Tetragonal Sr5Cr2SbO10 from first principles

The starting structure is that of Sr5Ni2BiO10 (I4/mmm), with Ni replaced by Cr, and Bi replaced by Sb.

Method
VASP relaxed the atoms and the lattice in PBE+U, with PBE PAW potentials (O, Cr_pv, Sr_sv, Sb), a 520 eV cutoff, Gaussian smearing of 0.05 eV, U = 3.7 eV on Cr d and 4×4×4 k-points along the computed cell's own vectors. r2SCAN was run once at that geometry, with no U, from the same starting spins. Its potential for Cr has the 3p shell in the core. The spins are collinear and spin–orbit coupling is left out, so no moment has an orbital part. An atom's moment is the part within a sphere round it, so the atoms' moments needn't add up to the cell's. In a test, such moments on V to Ni lay typically 0.2 to 0.4 μB from measured ordered moments. In a test, a search of spin orders like the one below ended with antiparallel spins for three in four known antiferromagnets, and with parallel ones for seven in eight ferromagnets.

Computing times, on virtual CPUs of a shared Intel Xeon server
Method | k-points | Work | Runs | Total CPU time
PBE+U (VASP) | 4×4×4 | 1 cell of 18 atoms, relaxed | 6 | 2.4 h
r2SCAN (VASP) | 4×4×4 | 1 cell of 18 atoms, fixed geometry | 1 | 40 min
A total includes any relaxation, mostly from another method's geometry, and further runs for band edges, spin states, other properties or references, whose cells and meshes can differ.

A machine-learned potential finds that the relaxed structure, once disturbed, distorts and gains about 81 meV per atom or more. In a metal, r2SCAN tends to overstate moments. The PBE+U formation energy is against the pure elements, each relaxed by the same method but with no U on Cr. It includes the fitted corrections of Wang et al. (2021) that the Materials Project uses: −0.687 eV for each O and −1.999 eV for each Cr. In a test on known compounds, such values lay typically 0.05 eV per atom from measured enthalpies, and over 0.18 in one case of ten. It doesn't show whether the crystal is stable against other compounds.

Structure
The crystal is tetragonal (I4/mmm). Its 18-atom cell in JSON:
{"lattice_angstrom": [[0.0, -5.4065, 0.0], [-5.4065, 0.0, 0.0], [2.7032, -2.7032, -8.8878]], "species": ["O", "O", "O", "O", "O", "O", "O", "O", "O", "O", "Cr", "Cr", "Sr", "Sr", "Sr", "Sr", "Sr", "Sb"], "fractional": [[0.5, 0.0, 0.5], [0.0, 0.5, 0.5], [0.5, 0.5, 0.5], [0.0, 0.0, 0.5], [0.8651, 0.1349, 0.2698], [0.1349, 0.8651, 0.7302], [0.3787, 0.6213, 0.2427], [0.6213, 0.3787, 0.7573], [0.0, 0.5, 0.0], [0.5, 0.0, 0.0], [0.2463, 0.7537, 0.5073], [0.7537, 0.2463, 0.4927], [0.0, 0.0, 0.0], [0.3537, 0.1463, 0.2925], [0.8537, 0.6463, 0.2925], [0.6463, 0.8537, 0.7075], [0.1463, 0.3537, 0.7075], [0.5, 0.5, 0.0]]}

Spin moments in μB, in the same order of atoms:
PBE+U: 0.00 0.00 0.00 0.00 0.02 −0.02 −0.01 0.01 0.00 0.00 2.57 −2.56 0.00 0.00 0.00 0.00 0.00 0.00
r2SCAN: 0.00 0.00 0.00 0.00 0.00 0.00 −0.01 0.01 0.00 0.00 2.38 −2.38 0.00 0.00 0.00 0.00 0.00 0.00

Results
Property | Method and value
Net spin moment of the 18-atom cell | PBE+U gives 0.00 μB, r2SCAN gives 0.00 μB
Formation energy | PBE+U gives −2.657 eV/atom
Volume | PBE+U gives 14.43 Å³ per atom

In PBE+U the state given has antiparallel spins that cancel, and no gap or one of under 0.1 eV. Its spins started with sizes of 4 μB on Cr. The crystal was first relaxed from a start with parallel spins, and one other pattern of signs was then tried at that geometry. That lay 28 meV per atom of Cr below the first state, so it was relaxed in its turn and is the one given. The first had parallel spins, with a net moment of 5.11 μB for this cell. An order that wasn't tried may lie lower. The relaxation kept the symmetry of the atoms and their starting spins. Any distortions of under 0.02 Å were then averaged out.